Relaxed structures from a DFT study of interstitial Fe in Si2ON2 (Cmc21)

They can include metastable forms and reference structures, such as a clean host or a free molecule. Learned potentials proposed many of the starting structures, and made any amorphous part.

A periodic cell (FeN32O16Si32, charge +2, atomic moments summing to 3.8 μB), relaxed in r2SCAN:
81
Lattice="8.8846 -5.5009 0 -8.8846 -5.5009 0 0 -5.5009 -9.712" pbc="T T T"
O -0.009 -15.11 -9.539
O -0.01 -9.841 -9.458
Fe -0.01 -12.998 -9.401
O -4.477 -12.547 -9.442
O 4.459 -12.545 -9.441
N -2.494 -14.41 -8.958
N 2.475 -14.41 -8.958
N -7.011 -11.674 -8.972
N -1.849 -11.748 -9.022
N 1.829 -11.748 -9.021
N 6.992 -11.674 -8.973
N -2.519 -8.939 -8.967
N 2.499 -8.938 -8.967
Si -1.616 -11.838 -7.275
Si 1.596 -11.838 -7.274
Si -6.01 -9.087 -7.272
Si -2.87 -9.071 -7.286
Si 2.851 -9.071 -7.286
Si 5.991 -9.087 -7.272
Si -1.572 -6.321 -7.278
Si 1.552 -6.321 -7.277
O -0.01 -12.266 -7.229
O -4.44 -9.42 -7.056
O 4.42 -9.421 -7.057
O -0.01 -6.65 -7.019
N -1.925 -10.323 -6.554
N 1.906 -10.323 -6.554
N -2.539 -13.064 -6.536
N 2.519 -13.064 -6.535
N -6.956 -10.312 -6.53
N 6.936 -10.312 -6.53
N -2.504 -7.563 -6.541
N 2.485 -7.562 -6.54
Si -1.581 -10.178 -4.861
Si 1.561 -10.178 -4.861
Si -5.989 -7.418 -4.851
Si -2.855 -7.416 -4.86
Si 2.836 -7.415 -4.859
Si 5.969 -7.418 -4.851
Si -1.571 -4.659 -4.852
Si 1.551 -4.659 -4.852
O -0.01 -9.859 -4.617
O -4.422 -7.07 -4.603
O 4.403 -7.071 -4.601
O -0.01 -4.288 -4.609
N -1.96 -11.69 -4.119
N 1.94 -11.69 -4.118
N -6.369 -8.938 -4.115
N -2.51 -8.938 -4.12
N 2.49 -8.938 -4.12
N 6.349 -8.938 -4.115
N -1.88 -6.199 -4.1
N 1.861 -6.198 -4.099
Si -2.894 -9.096 -2.456
Si 2.874 -9.096 -2.456
Si -7.326 -6.34 -2.448
Si -1.584 -6.335 -2.419
Si 1.564 -6.335 -2.418
Si 7.305 -6.34 -2.449
Si -2.887 -3.578 -2.441
Si 2.867 -3.578 -2.441
O -0.01 -12.156 -2.187
O -4.455 -9.421 -2.166
O 4.434 -9.422 -2.167
O -0.01 -6.708 -1.95
N -1.95 -10.322 -1.692
N 1.93 -10.322 -1.692
N -6.396 -7.571 -1.68
N -2.529 -7.579 -1.689
N 2.509 -7.579 -1.688
N 6.376 -7.571 -1.681
N -1.943 -4.817 -1.688
N 1.924 -4.817 -1.689
Si -2.942 -7.428 -0.034
Si 2.923 -7.428 -0.033
Si -7.294 -4.667 -0.03
Si 7.274 -4.667 -0.03
Si -1.578 -4.64 -0.027
Si 1.558 -4.64 -0.027
Si -2.853 -1.911 -0.01
Si 2.834 -1.91 -0.009

A periodic cell (FeN32O16Si32, charge +4), relaxed in r2SCAN:
81
Lattice="8.8846 -5.5009 0 -8.8846 -5.5009 0 0 -5.5009 -9.712" pbc="T T T"
Si -2.904 -7.349 -9.694
O 0.08 -15.133 -9.496
O -0.001 -9.8 -9.452
O -4.482 -12.659 -9.401
O 4.4 -12.507 -9.435
Fe -0.365 -13.101 -9.036
N 1.705 -11.866 -9.037
N -6.985 -11.742 -8.968
N -1.857 -11.676 -8.987
N -6.304 -9 -8.958
N 2.495 -9.031 -8.979
N -2.187 -14.227 -8.896
N 6.944 -11.6 -8.94
N -2.519 -8.877 -8.944
O -0.088 -12.356 -7.265
Si 1.579 -11.911 -7.293
Si -5.973 -9.144 -7.269
Si 2.886 -9.146 -7.315
Si -2.857 -9.01 -7.263
Si 1.57 -6.385 -7.278
Si -1.561 -6.276 -7.255
Si -1.683 -11.767 -7.225
O 4.492 -9.425 -7.197
Si 6.056 -9.024 -7.243
O -4.403 -9.396 -6.979
O -0.005 -6.641 -7.02
N 1.945 -10.409 -6.561
N 2.459 -13.141 -6.528
N -2.577 -12.998 -6.489
N -6.899 -10.386 -6.525
N -1.904 -10.258 -6.518
N 6.979 -10.253 -6.506
N 2.489 -7.649 -6.543
N -2.501 -7.505 -6.515
Si 1.578 -10.24 -4.866
Si -6.007 -7.477 -4.852
Si 2.842 -7.482 -4.862
Si 1.577 -4.724 -4.856
Si -1.564 -10.129 -4.825
Si -2.871 -7.373 -4.841
Si 5.966 -7.372 -4.804
Si -1.549 -4.621 -4.828
O 0.02 -9.89 -4.619
O -4.452 -7.106 -4.608
O 4.392 -7.116 -4.556
O 0.027 -4.339 -4.59
N 1.921 -11.757 -4.111
N -1.993 -11.626 -4.074
N -6.356 -9.001 -4.105
N 2.513 -9.01 -4.126
N -2.464 -8.876 -4.083
N 6.416 -8.874 -4.078
N 1.881 -6.261 -4.108
N -1.95 -6.13 -4.079
Si 2.89 -9.144 -2.457
Si -2.873 -9.051 -2.426
Si -7.33 -6.391 -2.433
Si 1.551 -6.397 -2.428
Si -1.583 -6.287 -2.413
Si 7.297 -6.301 -2.409
Si 2.881 -3.64 -2.427
Si -2.872 -3.538 -2.412
O -0.024 -12.144 -2.168
O -4.426 -9.413 -2.158
O 4.459 -9.424 -2.187
O -0.029 -6.691 -2.058
N 1.986 -10.389 -1.683
N -1.924 -10.268 -1.654
N -6.418 -7.637 -1.675
N 2.478 -7.647 -1.69
N -2.53 -7.525 -1.665
N 1.955 -4.89 -1.682
N -1.934 -4.772 -1.662
N 6.353 -7.521 -1.65
Si 2.884 -7.488 -0.032
Si -2.939 -7.357 -0.031
Si -7.226 -4.719 -0.016
Si 1.529 -4.718 -0.033
Si -1.561 -4.559 -0.014
Si 7.371 -4.645 -0.012
Si 2.824 -1.998 -0.004

A periodic cell (FeN32O16Si32, charge +4, atomic moments summing to 2.4 μB), relaxed in r2SCAN:
81
Lattice="8.8846 -5.5009 0 -8.8846 -5.5009 0 0 -5.5009 -9.712" pbc="T T T"
Si -2.863 -7.425 -9.703
Si 2.836 -7.417 -9.699
O -0.019 -15.138 -9.51
O -0.014 -9.834 -9.468
O -4.48 -12.553 -9.43
O 4.453 -12.559 -9.431
Fe -0.009 -13.071 -9.249
N -1.85 -11.752 -9.005
N -7.014 -11.681 -8.96
N 1.826 -11.747 -9.003
N 6.981 -11.686 -8.96
N -2.521 -8.949 -8.957
N 2.492 -8.943 -8.957
N -2.489 -14.412 -8.949
N 2.443 -14.401 -8.949
Si -1.623 -11.835 -7.264
Si 1.593 -11.832 -7.263
Si -6.014 -9.079 -7.274
Si -2.884 -9.083 -7.286
Si 2.844 -9.079 -7.283
Si 5.975 -9.078 -7.275
Si -1.583 -6.333 -7.273
Si 1.546 -6.319 -7.273
O -0.014 -12.267 -7.194
O -4.451 -9.417 -7.049
O 4.413 -9.408 -7.037
O -0.018 -6.608 -6.981
N -2.537 -13.069 -6.524
N 2.507 -13.064 -6.522
N -6.946 -10.314 -6.52
N -1.942 -10.325 -6.536
N 1.905 -10.322 -6.535
N 6.898 -10.324 -6.517
N -2.505 -7.574 -6.526
N 2.462 -7.57 -6.526
Si -1.587 -10.194 -4.855
Si 1.554 -10.18 -4.853
Si 5.959 -7.425 -4.851
Si 1.543 -4.665 -4.851
Si -5.993 -7.431 -4.849
Si -2.86 -7.424 -4.847
Si 2.823 -7.42 -4.848
Si -1.579 -4.672 -4.845
O -0.018 -9.918 -4.589
O -4.429 -7.123 -4.576
O 4.393 -7.112 -4.59
O -0.02 -4.302 -4.624
N -1.99 -11.697 -4.098
N 1.966 -11.687 -4.095
N -6.403 -8.935 -4.097
N -2.488 -8.942 -4.1
N 2.455 -8.936 -4.098
N 6.362 -8.938 -4.098
N -1.91 -6.198 -4.091
N 1.873 -6.192 -4.092
Si -2.892 -9.095 -2.434
Si 2.859 -9.089 -2.433
Si -7.326 -6.34 -2.423
Si -1.588 -6.342 -2.409
Si 1.55 -6.339 -2.411
Si 7.296 -6.348 -2.43
Si -2.899 -3.592 -2.42
Si 2.864 -3.589 -2.426
O -0.014 -12.156 -2.206
O -4.456 -9.425 -2.192
O 4.421 -9.422 -2.189
O -0.018 -6.693 -2
N -1.967 -10.334 -1.675
N 1.931 -10.326 -1.673
N -6.405 -7.58 -1.666
N -2.53 -7.583 -1.675
N 2.499 -7.573 -1.676
N 6.378 -7.583 -1.667
N -1.964 -4.826 -1.675
N 1.931 -4.822 -1.674
Si -2.944 -7.424 -0.02
Si 2.915 -7.42 -0.021
Si -7.303 -4.676 -0.011
Si 7.268 -4.68 -0.01
Si -1.578 -4.648 -0.015
Si 1.549 -4.644 -0.011

A periodic cell (FeN32O16Si32, atomic moments summing to 2.1 μB), relaxed in r2SCAN:
81
Lattice="8.8846 -5.5009 0 -8.8846 -5.5009 0 0 -5.5009 -9.712" pbc="T T T"
Si -2.889 -12.94 -9.704
Si 2.893 -12.94 -9.704
Si -7.307 -10.197 -9.71
Si 7.311 -10.198 -9.71
Si -2.853 -7.47 -9.703
Si 2.858 -7.469 -9.704
O 0.004 -9.209 -9.588
O 0.002 -15.332 -9.466
O -4.45 -12.599 -9.441
O 4.454 -12.602 -9.438
N -2.507 -14.456 -8.957
N 2.51 -14.455 -8.957
N -6.951 -11.71 -8.959
N -1.871 -11.724 -8.952
N 1.875 -11.722 -8.953
N 6.955 -11.711 -8.959
N -2.505 -8.999 -8.979
N 2.512 -8.998 -8.979
Si -5.996 -9.106 -7.282
Si -2.857 -9.113 -7.311
Si 2.862 -9.112 -7.311
Si 6 -9.107 -7.282
Si -1.567 -6.352 -7.285
Si 1.572 -6.352 -7.285
Si -1.572 -11.857 -7.246
Si 1.576 -11.856 -7.247
O 0.002 -12.22 -6.972
O -4.428 -9.435 -7.03
O 4.433 -9.436 -7.028
O 0.002 -6.661 -7.018
N -2.52 -13.092 -6.528
N 2.524 -13.091 -6.529
N -6.933 -10.34 -6.532
N -1.931 -10.341 -6.525
N 1.935 -10.341 -6.526
N 6.937 -10.34 -6.532
N -2.49 -7.601 -6.54
N 2.495 -7.6 -6.541
Si -5.994 -7.441 -4.853
Si -2.855 -7.447 -4.867
Si 2.861 -7.448 -4.868
Si 6 -7.442 -4.852
Si -1.57 -4.682 -4.86
Si 1.576 -4.682 -4.86
Si -1.571 -10.195 -4.849
Si 1.576 -10.194 -4.849
O 0.003 -9.881 -4.6
O -4.424 -7.112 -4.608
O 4.429 -7.112 -4.608
O 0.003 -4.349 -4.62
N -1.957 -11.702 -4.1
N 1.962 -11.702 -4.1
N 6.377 -8.95 -4.107
N -6.372 -8.949 -4.107
N -2.486 -8.948 -4.097
N 2.491 -8.948 -4.097
N -1.927 -6.204 -4.114
N 1.933 -6.204 -4.114
Si -2.861 -9.093 -2.426
Si 2.865 -9.093 -2.426
Si -7.307 -6.347 -2.427
Si -1.588 -6.325 -2.437
Si 1.593 -6.324 -2.437
Si 7.311 -6.347 -2.426
Si -2.873 -3.588 -2.429
Si 2.878 -3.588 -2.43
O 0.002 -12.167 -2.201
O -4.432 -9.41 -2.185
O 4.437 -9.412 -2.184
O 0.003 -6.713 -2.167
N -1.936 -10.332 -1.672
N 1.94 -10.332 -1.672
N -6.374 -7.58 -1.675
N -2.49 -7.578 -1.663
N 2.496 -7.577 -1.663
N 6.378 -7.58 -1.675
N -1.93 -4.818 -1.703
N 1.935 -4.818 -1.703
Si -1.374 -4.637 -0.056
Si 1.382 -4.636 -0.056
Fe 0.002 -6.662 -0.007

A periodic cell (FeN32O16Si32, charge -2), relaxed in r2SCAN:
81
Lattice="8.8846 -5.5009 0 -8.8846 -5.5009 0 0 -5.5009 -9.712" pbc="T T T"
O -0.013 -15.268 -9.48
O -4.483 -12.584 -9.509
O 4.456 -12.58 -9.511
O -0.014 -9.899 -9.521
N -2.537 -14.414 -8.98
N 2.511 -14.416 -8.98
N -6.995 -11.668 -8.982
N -1.984 -11.669 -8.971
N 1.956 -11.671 -8.972
N 6.968 -11.667 -8.982
N -2.493 -8.913 -8.973
N 2.465 -8.913 -8.974
O -0.013 -7.504 -7.533
Si -1.596 -11.815 -7.305
Si 1.57 -11.815 -7.305
Si -6 -9.075 -7.297
Si 5.973 -9.073 -7.297
Si -2.834 -9.017 -7.29
Si 2.807 -9.017 -7.29
Si -1.289 -6.405 -7.31
Si 1.261 -6.405 -7.31
O -0.013 -12.167 -7.086
O -4.413 -9.349 -7.051
O 4.387 -9.342 -7.053
Fe -0.015 -4.628 -6.753
N -2.523 -13.046 -6.557
N 2.497 -13.046 -6.558
N -6.923 -10.297 -6.554
N -1.936 -10.299 -6.551
N 1.912 -10.301 -6.551
N 6.892 -10.297 -6.553
N -2.455 -7.52 -6.539
N 2.426 -7.521 -6.54
Si -1.589 -10.16 -4.874
Si 1.565 -10.161 -4.874
Si -6.03 -7.446 -4.876
Si -2.857 -7.377 -4.888
Si 2.831 -7.378 -4.89
Si 6.003 -7.444 -4.875
Si -1.329 -4.684 -4.86
Si 1.298 -4.685 -4.859
O -0.012 -9.864 -4.606
O -4.451 -7.117 -4.631
O 4.425 -7.111 -4.635
N -6.458 -8.938 -4.151
N -1.978 -11.668 -4.123
N 1.951 -11.67 -4.123
N -2.499 -8.911 -4.127
N 2.476 -8.912 -4.129
N 6.428 -8.937 -4.149
N -1.934 -6.171 -4.109
N 1.903 -6.176 -4.111
O -0.014 -4.322 -3.832
Si -2.891 -9.052 -2.461
Si 2.863 -9.052 -2.461
Si -7.317 -6.307 -2.45
Si 7.291 -6.306 -2.45
Si -2.853 -3.567 -2.487
Si 2.824 -3.57 -2.489
Si -1.574 -6.307 -2.448
Si 1.545 -6.308 -2.45
O -4.47 -9.366 -2.251
O -0.013 -12.092 -2.217
O 4.442 -9.362 -2.246
O -0.014 -6.663 -2.127
N -1.976 -10.297 -1.69
N 1.948 -10.298 -1.691
N -6.422 -7.566 -1.698
N -2.516 -7.552 -1.692
N 2.486 -7.553 -1.692
N 6.396 -7.563 -1.697
N -2 -4.821 -1.676
N 1.971 -4.823 -1.674
Si -2.907 -7.407 -0.025
Si 2.88 -7.408 -0.025
Si -7.315 -4.662 -0.005
Si -1.599 -4.664 -0.023
Si 1.57 -4.664 -0.022
Si 7.289 -4.661 -0.004
Si -2.84 -1.894 -0.012
Si 2.812 -1.895 -0.013

A periodic cell (FeN32O16Si32, charge -2, atomic moments summing to 1.9 μB), relaxed in r2SCAN:
81
Lattice="8.8846 -5.5009 0 -8.8846 -5.5009 0 0 -5.5009 -9.712" pbc="T T T"
O 0.002 -9.698 -9.618
O 0.003 -15.311 -9.519
O -4.451 -12.598 -9.511
O 4.457 -12.598 -9.51
N -1.908 -11.682 -9.122
N 1.913 -11.681 -9.122
N -2.505 -14.418 -8.989
N 2.511 -14.417 -8.989
N -6.947 -11.685 -8.985
N 6.951 -11.685 -8.986
N -2.492 -8.955 -8.997
N 2.497 -8.955 -8.997
Fe 0.003 -12.594 -8.772
Si -2.819 -9.161 -7.315
Si 2.823 -9.161 -7.315
Si -5.998 -9.044 -7.304
Si 6.003 -9.043 -7.304
Si -1.58 -6.334 -7.308
Si 1.584 -6.334 -7.308
Si -1.193 -12.004 -7.069
Si 1.198 -12.005 -7.069
O -4.42 -9.417 -7.082
O 4.425 -9.416 -7.082
O 0.002 -6.623 -7.061
N -1.866 -10.364 -6.559
N 1.872 -10.365 -6.558
N -6.911 -10.324 -6.563
N 6.916 -10.324 -6.563
N -2.474 -7.607 -6.572
N 2.477 -7.607 -6.571
N -2.517 -13.067 -6.517
N 2.523 -13.067 -6.517
O 0.002 -12.024 -5.808
Si -1.522 -10.215 -4.887
Si 1.526 -10.215 -4.887
Si -2.834 -7.453 -4.898
Si 2.84 -7.453 -4.898
Si -5.979 -7.415 -4.872
Si 5.985 -7.415 -4.872
Si -1.575 -4.666 -4.896
Si 1.58 -4.666 -4.896
O 0.003 -4.343 -4.663
O -4.398 -7.119 -4.615
O 4.404 -7.12 -4.615
O 0.002 -9.781 -4.468
N -1.916 -6.194 -4.152
N 1.921 -6.195 -4.152
N -2.045 -11.657 -4.071
N 2.05 -11.658 -4.072
N -2.485 -8.959 -4.147
N 2.489 -8.959 -4.147
N -6.375 -8.933 -4.134
N 6.381 -8.933 -4.133
Si -2.874 -9.09 -2.482
Si 2.878 -9.09 -2.482
Si -1.572 -6.335 -2.469
Si 1.577 -6.335 -2.469
Si -2.857 -3.579 -2.467
Si 2.861 -3.579 -2.467
Si -7.294 -6.323 -2.446
Si 7.298 -6.323 -2.446
O 0.002 -12.123 -2.237
O -4.449 -9.415 -2.225
O 4.453 -9.416 -2.226
O 0.003 -6.696 -2.212
N -1.914 -4.805 -1.759
N 1.919 -4.805 -1.76
N -1.958 -10.317 -1.684
N 1.962 -10.317 -1.684
N -6.396 -7.581 -1.687
N -2.523 -7.577 -1.743
N 2.529 -7.577 -1.743
N 6.4 -7.58 -1.688
Si -1.549 -4.681 -0.062
Si 1.554 -4.681 -0.062
Si -2.867 -7.39 -0.049
Si 2.872 -7.389 -0.049
Si -7.294 -4.66 -0.017
Si 7.299 -4.661 -0.018
Si -2.86 -1.942 -0.015
Si 2.865 -1.942 -0.015

A periodic cell (FeN32O16Si32, charge -4), relaxed in r2SCAN:
81
Lattice="8.8846 -5.5009 0 -8.8846 -5.5009 0 0 -5.5009 -9.712" pbc="T T T"
Si -2.863 -12.903 -9.701
Si 2.869 -12.901 -9.702
Si -2.82 -7.515 -9.707
Si 2.825 -7.514 -9.707
O 0.001 -15.414 -9.526
O -4.476 -12.691 -9.502
O 4.482 -12.693 -9.498
N -2.496 -14.46 -8.977
N 2.498 -14.456 -8.977
Fe 0.004 -11.8 -8.982
N -6.926 -11.706 -8.968
N -2.024 -11.66 -8.962
N 2.031 -11.654 -8.968
N 6.932 -11.708 -8.967
N -2.409 -8.994 -8.972
N 2.415 -8.992 -8.972
Si -2.829 -9.171 -7.333
Si 2.832 -9.17 -7.332
Si -6.032 -9.054 -7.299
Si 6.036 -9.056 -7.298
Si -1.585 -6.368 -7.301
Si 1.589 -6.365 -7.301
Si -1.206 -11.883 -7.223
Si 1.204 -11.884 -7.218
O -4.444 -9.373 -7.083
O 4.447 -9.371 -7.08
O 0.002 -6.645 -7.055
N -2.478 -7.624 -6.553
N 2.482 -7.622 -6.553
N -2.391 -13.101 -6.533
N 2.397 -13.099 -6.533
N -6.907 -10.358 -6.549
N -1.946 -10.364 -6.514
N 1.95 -10.364 -6.514
N 6.911 -10.36 -6.549
O 0.001 -11.929 -5.922
Si -1.518 -10.231 -4.88
Si 1.523 -10.229 -4.88
Si -2.876 -7.487 -4.889
Si 2.882 -7.486 -4.89
Si -6.058 -7.446 -4.898
Si 6.064 -7.448 -4.897
Si -1.589 -4.721 -4.877
Si 1.594 -4.72 -4.877
O -4.459 -7.184 -4.682
O 4.466 -7.185 -4.684
O 0.002 -4.463 -4.658
O 0.003 -9.755 -4.47
N -2.01 -11.684 -4.065
N 2.015 -11.683 -4.066
N -6.423 -8.951 -4.114
N -2.492 -8.974 -4.113
N 2.497 -8.973 -4.112
N 6.428 -8.953 -4.113
N -2.008 -6.213 -4.125
N 2.015 -6.212 -4.125
Si -2.884 -9.096 -2.448
Si 2.889 -9.095 -2.447
O 0.003 -6.812 -2.429
Si -1.566 -6.357 -2.443
Si 1.571 -6.356 -2.444
Si -7.29 -6.342 -2.43
Si 7.294 -6.344 -2.429
Si -2.815 -3.624 -2.432
Si 2.819 -3.622 -2.433
O 0.003 -12.084 -2.242
O -4.467 -9.413 -2.229
O 4.472 -9.415 -2.228
N -1.984 -10.344 -1.669
N 1.986 -10.342 -1.669
N -6.406 -7.602 -1.682
N -2.5 -7.599 -1.685
N 2.508 -7.597 -1.687
N 6.41 -7.605 -1.681
N -1.887 -4.85 -1.724
N 1.892 -4.848 -1.727
O 0.004 -3.41 -0.322
Si 1.196 -4.631 -0.05
Si -7.291 -4.694 -0.006
Si 7.294 -4.697 -0.007
Si -1.187 -4.631 -0.049

A periodic cell (FeN32O16Si32, charge -4, atomic moments summing to 1.4 μB), relaxed in r2SCAN:
81
Lattice="8.8846 -5.5009 0 -8.8846 -5.5009 0 0 -5.5009 -9.712" pbc="T T T"
Si -1.197 -10.132 -9.707
Si 1.205 -10.132 -9.708
Si -2.8 -7.523 -9.709
Si 2.805 -7.522 -9.71
O 0.002 -15.43 -9.519
O -4.499 -12.723 -9.51
O 4.504 -12.726 -9.504
N -2.501 -14.469 -8.981
N 2.503 -14.467 -8.982
Fe 0.002 -11.878 -9.043
N -6.936 -11.713 -8.968
N -2.077 -11.676 -8.963
N 2.082 -11.672 -8.967
N 6.941 -11.713 -8.968
N -2.402 -8.993 -8.95
N 2.41 -8.992 -8.95
Si -1.219 -11.811 -7.252
Si 1.221 -11.81 -7.251
Si -2.847 -9.148 -7.317
Si 2.852 -9.147 -7.316
Si -6.046 -9.043 -7.3
Si 6.051 -9.044 -7.3
Si -1.583 -6.361 -7.299
Si 1.587 -6.36 -7.299
O -4.458 -9.353 -7.071
O 4.462 -9.351 -7.068
O 0.002 -6.652 -7.046
N -2.364 -13.09 -6.542
N 2.37 -13.089 -6.543
N -6.915 -10.351 -6.55
N 6.919 -10.352 -6.549
N -1.97 -10.346 -6.504
N 1.973 -10.346 -6.505
N -2.486 -7.607 -6.547
N 2.49 -7.605 -6.548
O 0.002 -11.943 -5.975
Si -1.528 -10.219 -4.875
Si 1.534 -10.218 -4.875
Si -2.892 -7.477 -4.884
Si 2.897 -7.477 -4.885
Si -6.079 -7.446 -4.907
Si 6.084 -7.447 -4.905
Si -1.588 -4.723 -4.875
Si 1.593 -4.722 -4.875
O -4.478 -7.183 -4.693
O 4.483 -7.184 -4.693
O 0.003 -4.477 -4.652
O 0.003 -9.758 -4.491
N -1.999 -11.68 -4.068
N 2.004 -11.68 -4.069
N -2.502 -8.969 -4.111
N 2.507 -8.968 -4.111
N 6.44 -8.95 -4.111
N -6.435 -8.949 -4.112
N -2.023 -6.208 -4.118
N 2.029 -6.208 -4.119
Si -2.901 -9.101 -2.449
Si 2.906 -9.101 -2.448
O 0.003 -6.8 -2.442
Si -1.572 -6.363 -2.436
Si 1.578 -6.362 -2.437
Si -7.292 -6.342 -2.431
Si 7.296 -6.343 -2.43
Si -2.796 -3.634 -2.426
Si 2.801 -3.633 -2.427
O 0.002 -12.072 -2.233
O -4.482 -9.429 -2.233
O 4.487 -9.43 -2.232
N -1.991 -10.345 -1.67
N 1.994 -10.345 -1.671
N -6.422 -7.61 -1.682
N -2.525 -7.602 -1.695
N 2.531 -7.601 -1.696
N 6.426 -7.611 -1.682
N -1.878 -4.86 -1.701
N 1.883 -4.86 -1.703
O 0.004 -3.439 -0.349
Si -2.886 -7.42 0
Si 2.891 -7.419 0
Si -7.291 -4.699 -0.009
Si 7.295 -4.7 -0.009

A periodic cell (FeN32O16Si32, charge -3, atomic moments summing to 0.7 μB), relaxed in r2SCAN:
81
Lattice="8.8846 -5.5009 0 -8.8846 -5.5009 0 0 -5.5009 -9.712" pbc="T T T"
Si -2.878 -12.915 -9.707
Si 2.883 -12.915 -9.708
Si -2.819 -7.506 -9.71
Si 2.824 -7.505 -9.71
O 0.002 -15.388 -9.522
O -4.479 -12.68 -9.488
O 4.484 -12.683 -9.484
Fe 0.003 -11.891 -9.062
N -2.495 -14.459 -8.979
N 2.498 -14.457 -8.978
N -6.938 -11.709 -8.969
N -2.004 -11.675 -8.97
N 2.01 -11.673 -8.972
N 6.943 -11.709 -8.97
N -2.425 -8.994 -8.966
N 2.431 -8.993 -8.966
Si -2.84 -9.154 -7.323
Si 2.845 -9.153 -7.322
Si -6.031 -9.061 -7.299
Si 6.036 -9.061 -7.299
Si -1.581 -6.363 -7.3
Si 1.584 -6.362 -7.3
Si -1.241 -11.861 -7.239
Si 1.246 -11.861 -7.239
O -4.446 -9.379 -7.071
O 4.451 -9.376 -7.068
O 0.002 -6.651 -7.046
N -2.483 -7.614 -6.552
N 2.487 -7.613 -6.552
N -2.394 -13.096 -6.548
N 2.4 -13.094 -6.549
N -6.914 -10.355 -6.547
N -1.934 -10.352 -6.527
N 1.939 -10.352 -6.527
N 6.918 -10.356 -6.547
O 0.002 -11.995 -6.029
Si -1.535 -10.216 -4.878
Si 1.54 -10.216 -4.878
Si -2.882 -7.477 -4.888
Si 2.887 -7.477 -4.888
Si -6.061 -7.446 -4.903
Si 6.067 -7.447 -4.902
Si -1.584 -4.716 -4.875
Si 1.589 -4.715 -4.875
O -4.464 -7.169 -4.686
O 4.47 -7.169 -4.687
O 0.003 -4.452 -4.647
O 0.003 -9.783 -4.507
N -1.995 -11.685 -4.079
N 2 -11.685 -4.079
N -6.419 -8.951 -4.114
N -2.501 -8.97 -4.114
N 2.506 -8.969 -4.114
N 6.425 -8.952 -4.113
N -1.989 -6.217 -4.121
N 1.995 -6.217 -4.121
Si -2.895 -9.101 -2.448
Si 2.9 -9.101 -2.447
Si -1.575 -6.358 -2.44
Si 1.58 -6.357 -2.44
Si -7.294 -6.342 -2.435
Si 7.298 -6.342 -2.435
Si -2.811 -3.623 -2.429
Si 2.815 -3.622 -2.429
O 0.003 -6.789 -2.307
O 0.002 -12.093 -2.23
O -4.474 -9.425 -2.223
O 4.479 -9.427 -2.222
N -1.982 -10.342 -1.674
N 1.985 -10.341 -1.674
N -6.407 -7.601 -1.682
N -2.516 -7.598 -1.687
N 2.522 -7.597 -1.688
N 6.411 -7.602 -1.682
N -1.88 -4.851 -1.708
N 1.885 -4.85 -1.708
O 0.003 -3.449 -0.262
Si -7.294 -4.696 -0.011
Si 7.298 -4.697 -0.011
Si -1.227 -4.62 -0.027
Si 1.234 -4.62 -0.027

A periodic cell (FeN32O16Si32, charge -1, atomic moments summing to 1 μB), relaxed in r2SCAN:
81
Lattice="8.8846 -5.5009 0 -8.8846 -5.5009 0 0 -5.5009 -9.712" pbc="T T T"
Si -2.899 -12.956 -9.708
Si 2.904 -12.956 -9.708
Si -7.307 -10.202 -9.71
Si 7.311 -10.202 -9.71
Si -2.825 -7.481 -9.701
Si 2.83 -7.481 -9.701
O 0.003 -15.342 -9.474
O -4.476 -12.67 -9.439
O 4.481 -12.67 -9.437
Fe 0.002 -11.742 -9.258
N -2.518 -14.483 -8.96
N 2.523 -14.482 -8.96
N -6.954 -11.711 -8.955
N 6.959 -11.711 -8.955
N -2.412 -8.977 -8.957
N 2.417 -8.977 -8.956
N -1.967 -11.747 -8.947
N 1.973 -11.746 -8.948
Si -1.602 -11.86 -7.281
Si 1.607 -11.86 -7.281
Si -5.983 -9.115 -7.287
Si -2.826 -9.123 -7.313
Si 2.831 -9.122 -7.312
Si 5.988 -9.115 -7.288
Si -1.571 -6.355 -7.282
Si 1.576 -6.354 -7.282
O -4.407 -9.433 -7.057
O 4.412 -9.434 -7.057
O 0.002 -12.26 -7.043
O 0.002 -6.643 -7.01
N -2.52 -13.11 -6.519
N 2.525 -13.109 -6.52
N -6.908 -10.353 -6.522
N -1.932 -10.359 -6.51
N 1.937 -10.359 -6.51
N 6.912 -10.354 -6.522
N -2.472 -7.612 -6.528
N 2.478 -7.611 -6.528
Si -5.989 -7.459 -4.851
Si -2.842 -7.458 -4.856
Si 2.847 -7.458 -4.856
Si 5.994 -7.459 -4.851
Si -1.574 -4.7 -4.852
Si 1.58 -4.699 -4.852
Si -1.574 -10.216 -4.843
Si 1.579 -10.215 -4.843
O 0.003 -9.911 -4.586
O -4.415 -7.128 -4.611
O 4.421 -7.129 -4.61
O 0.003 -4.355 -4.644
N -1.971 -11.717 -4.095
N 1.976 -11.717 -4.095
N -6.369 -8.964 -4.104
N -2.485 -8.966 -4.094
N 2.49 -8.965 -4.094
N 6.374 -8.965 -4.104
N -1.919 -6.218 -4.097
N 1.925 -6.218 -4.097
Si -2.87 -9.103 -2.424
Si 2.875 -9.104 -2.423
Si -7.302 -6.358 -2.426
Si 7.306 -6.358 -2.426
Si -1.573 -6.341 -2.402
Si 1.578 -6.341 -2.403
Si -2.86 -3.614 -2.421
Si 2.864 -3.614 -2.421
O 0.002 -12.135 -2.236
O -4.441 -9.436 -2.192
O 4.445 -9.437 -2.191
O 0.002 -6.738 -2.16
N -1.946 -10.346 -1.67
N 1.949 -10.346 -1.671
N -6.376 -7.592 -1.677
N -2.514 -7.594 -1.67
N 2.52 -7.593 -1.67
N 6.379 -7.593 -1.677
N -1.92 -4.829 -1.696
N 1.925 -4.829 -1.696
O 0.003 -3.351 -0.357
Si -1.221 -4.494 -0.092
Si 1.227 -4.494 -0.092
